Relaxed structures: PtPdSn4

In PtPdSn4, every Sn atom was replaced by Cd, In, Sb or Pb. Each began in the structure of PtPdSn4, and the atoms and the lattice relaxed within its symmetry.

PtPdIn4 (P4/mmm), relaxed in PBEsol (GPAW):
{"group": "P4/mmm", "cell": {"a": 4.485, "c": 6.375}, "sites": [["In", "4i", 0, 0.5, 0.249], ["Pd", "1a", 0, 0, 0], ["Pt", "1d", 0.5, 0.5, 0.5]]}

PtPdSb4 (P4/mmm), relaxed in PBEsol (GPAW):
{"group": "P4/mmm", "cell": {"a": 4.623, "c": 6.536}, "sites": [["Pd", "1a", 0, 0, 0], ["Pt", "1d", 0.5, 0.5, 0.5], ["Sb", "4i", 0, 0.5, 0.2511]]}

PtPdIn4 (P4/mmm), held on the lattice of PtPdSn4, relaxed in r2SCAN (VASP):
{"group": "P4/mmm", "cell": {"a": 4.583, "c": 6.506}, "sites": [["In", "4i", 0, 0.5, 0.25], ["Pd", "1a", 0, 0, 0], ["Pt", "1d", 0.5, 0.5, 0.5]]}

PtPdIn4 (P4/mmm), held on the lattice of PtPdSn4, relaxed in PBEsol (GPAW):
{"group": "P4/mmm", "cell": {"a": 4.552, "c": 6.466}, "sites": [["In", "4i", 0, 0.5, 0.2496], ["Pd", "1a", 0, 0, 0], ["Pt", "1d", 0.5, 0.5, 0.5]]}
